Relaxed structures: RbKSn2O3

The amount of Sb in strained RbKSn2O3 was varied, by putting it in place of one Sn atom in cells of 28 and 14 atoms. In each cell the atoms and the lattice normal to the strained plane relaxed.

Sb substituting for Sn in RbKSn2O3 (R-3m), under +1% of biaxial strain in the (0001) plane (on the ordered crystal's own axes), 12.5% Sb, relaxed in PBEsol (VASP):
{"group": "R3m", "cell": {"a": 12.313, "c": 14.212}, "sites": [["K", "3a", 0, 0, 0.0022], ["K", "9b", 0.003, 0.5015, 0.9997], ["O", "9b", 0.0834, 0.1668, 0.1675], ["O", "9b", 0.161, 0.0805, 0.8319], ["O", "18c", 0.0009, 0.2515, 0.4995], ["Rb", "3a", 0, 0, 0.5018], ["Rb", "9b", 0.1674, 0.3349, 0.8332], ["Sb", "3a", 0, 0, 0.7588], ["Sn", "3a", 0, 0, 0.2419], ["Sn", "9b", 0.0006, 0.5003, 0.7592], ["Sn", "9b", 0.0012, 0.5006, 0.2413]]}

Sb substituting for Sn in RbKSn2O3 (R-3m), under +1% of biaxial strain in the (0001) plane (on the ordered crystal's own axes), 25% Sb, relaxed in PBEsol (VASP):
14
Lattice="-3.0781 5.3315 0 3.0781 5.3315 0 -3.0781 -1.7772 -9.4266" pbc="T T T"
Sn -3.078 1.777 -8.131
Rb -3.078 5.332 -7.06
O -1.496 2.691 -7.049
O 0 5.282 -7.049
O -1.582 8.022 -7.049
Sb 0 3.554 -5.998
K 0 7.109 -4.649
Sn -3.078 5.332 -3.443
O -1.538 0.888 -2.365
O -3.078 3.555 -2.365
Rb 0 3.554 -2.378
O -1.54 6.22 -2.365
Sn 0 7.109 -1.302
K -3.078 5.332 -0.071
